Relaxed structures: SnSi3C

In SnSi3C, a fraction x of the Si atoms was replaced by Ge. Every composition used one cell of 10 atoms with 6 of these sites, and the atoms and the lattice relaxed.

SnSi3C (Cm), relaxed in r2SCAN (VASP):
{"group": "Cm", "cell": {"a": 13.077, "b": 3.229, "c": 9.804, "beta": 121.52}, "sites": [["C", "2a", 0.2192, 0, 0.2783], ["C", "2a", 0.4541, 0.5, 0.4835], ["Si", "2a", 0.1383, 0.5, 0.1916], ["Si", "2a", 0.3048, 0.5, 0.7162], ["Si", "2a", 0.3338, 0.5, 0.9706], ["Si", "2a", 0.3822, 0, 0.3667], ["Si", "2a", 0.4457, 0, 0.1653], ["Si", "2a", 0.4685, 0.5, 0.6799], ["Sn", "2a", 0.1168, 0.5, 0.9118], ["Sn", "2a", 0.1364, 0, 0.4862]]}

SnSi3C (Cm), relaxed in PBEsol (GPAW):
{"group": "Cm", "cell": {"a": 13.044, "b": 3.211, "c": 9.779, "beta": 121.54}, "sites": [["C", "2a", 0.2188, 0, 0.2836], ["C", "2a", 0.4565, 0.5, 0.484], ["Si", "2a", 0.1371, 0.5, 0.192], ["Si", "2a", 0.3033, 0.5, 0.7125], ["Si", "2a", 0.3339, 0.5, 0.9688], ["Si", "2a", 0.3826, 0, 0.3677], ["Si", "2a", 0.4455, 0, 0.1673], ["Si", "2a", 0.4693, 0.5, 0.6806], ["Sn", "2a", 0.118, 0.5, 0.9138], ["Sn", "2a", 0.1351, 0, 0.4797]]}

Sn2Si5GeC2 (Cm), unstable to distortion according to a learned potential, relaxed in r2SCAN (VASP):
{"group": "Cm", "cell": {"a": 13.16, "b": 3.238, "c": 9.877, "beta": 121.74}, "sites": [["C", "2a", 0.2187, 0, 0.2765], ["C", "2a", 0.4531, 0.5, 0.4829], ["Ge", "2a", 0.3046, 0.5, 0.7163], ["Si", "2a", 0.1383, 0.5, 0.1905], ["Si", "2a", 0.3351, 0.5, 0.9768], ["Si", "2a", 0.3813, 0, 0.367], ["Si", "2a", 0.4478, 0, 0.1688], ["Si", "2a", 0.4714, 0.5, 0.6799], ["Sn", "2a", 0.1179, 0.5, 0.9126], ["Sn", "2a", 0.132, 0, 0.4788]]}

Sn2Si5GeC2 (Cm), unstable to distortion according to a learned potential, relaxed in PBEsol (GPAW):
{"group": "Cm", "cell": {"a": 13.112, "b": 3.194, "c": 9.914, "beta": 121.13}, "sites": [["C", "2a", 0.2181, 0, 0.2766], ["C", "2a", 0.4535, 0.5, 0.4831], ["Ge", "2a", 0.3044, 0.5, 0.7171], ["Si", "2a", 0.1371, 0.5, 0.189], ["Si", "2a", 0.3375, 0.5, 0.9792], ["Si", "2a", 0.381, 0, 0.3681], ["Si", "2a", 0.4488, 0, 0.1739], ["Si", "2a", 0.4717, 0.5, 0.6794], ["Sn", "2a", 0.1195, 0.5, 0.9144], ["Sn", "2a", 0.1284, 0, 0.4692]]}

SnSiGe2C (Cm), relaxed in PBEsol (GPAW):
{"group": "Cm", "cell": {"a": 12.42, "b": 3.738, "c": 9.44, "beta": 118.85}, "sites": [["C", "2a", 0.0281, 0, 0.5269], ["C", "2a", 0.2919, 0.5, 0.6894], ["Ge", "2a", 0.0146, 0, 0.3075], ["Ge", "2a", 0.1135, 0.5, 0.6348], ["Ge", "2a", 0.1692, 0, 0.0354], ["Ge", "2a", 0.3684, 0, 0.8005], ["Si", "2a", 0.0808, 0.5, 0.8679], ["Si", "2a", 0.2021, 0, 0.3043], ["Sn", "2a", 0.335, 0.5, 0.4846], ["Sn", "2a", 0.3964, 0, 0.0986]]}

Sn2SiGe5C2 (Cm), relaxed in PBEsol (GPAW):
{"group": "Cm", "cell": {"a": 12.477, "b": 3.758, "c": 9.474, "beta": 118.84}, "sites": [["C", "2a", 0.2076, 0, 0.3085], ["C", "2a", 0.4709, 0.5, 0.4724], ["Ge", "2a", 0.1313, 0.5, 0.1982], ["Ge", "2a", 0.2982, 0.5, 0.6961], ["Ge", "2a", 0.3308, 0.5, 0.9696], ["Ge", "2a", 0.386, 0, 0.3657], ["Ge", "2a", 0.4891, 0.5, 0.6937], ["Si", "2a", 0.4203, 0, 0.1346], ["Sn", "2a", 0.1035, 0.5, 0.9009], ["Sn", "2a", 0.1622, 0, 0.5102]]}

SnGe3C (Cm), relaxed in PBEsol (GPAW):
{"group": "Cm", "cell": {"a": 12.543, "b": 3.779, "c": 9.522, "beta": 118.96}, "sites": [["C", "2a", 0.2083, 0, 0.3096], ["C", "2a", 0.4717, 0.5, 0.4747], ["Ge", "2a", 0.1343, 0.5, 0.1986], ["Ge", "2a", 0.2973, 0.5, 0.6929], ["Ge", "2a", 0.3277, 0.5, 0.9639], ["Ge", "2a", 0.3867, 0, 0.3703], ["Ge", "2a", 0.4204, 0, 0.1354], ["Ge", "2a", 0.489, 0.5, 0.6948], ["Sn", "2a", 0.1031, 0.5, 0.9005], ["Sn", "2a", 0.1615, 0, 0.5092]]}
